Relaxed structures: In3P2Sb

Films of In3P2Sb with (100) faces were cut to different thicknesses. Each has the bulk's composition, and bare surfaces. Indices refer to the conventional cell of the ordered crystal (I-4m2). On the cubic axes of the simpler crystal in which P and Sb aren't told apart, (100) is of the type {110}. The in-plane lattice was held at the bulk's, and all atoms relaxed.

The (100) surface of In3P2Sb (I-4m2), 10.8 Å film, relaxed in PBEsol (VASP):
30
Lattice="4.311 0 0 0 18.2479 0 0 0 21.6225" pbc="T T F"
Sb 0 13.647 6.027
P 0 1.255 6.375
P 0 7.666 6.401
In 2.156 2.49 6.888
In 2.156 8.841 7.048
In 2.156 15.03 7.063
In 0 12.181 8.457
Sb 2.156 4.687 8.596
In 0 0.091 8.656
In 0 6.446 8.656
P 2.156 10.766 8.674
P 2.156 16.926 8.72
P 0 1.507 10.811
In 2.156 2.949 10.811
P 0 7.868 10.811
In 2.156 9.333 10.811
Sb 0 13.728 10.811
In 2.156 15.47 10.811
P 2.156 10.766 12.948
P 2.156 16.926 12.903
In 0 0.091 12.967
Sb 2.156 4.687 13.027
In 0 6.446 12.967
In 0 12.181 13.166
In 2.156 8.841 14.575
In 2.156 15.03 14.559
In 2.156 2.49 14.735
P 0 1.255 15.247
P 0 7.666 15.222
Sb 0 13.647 15.596
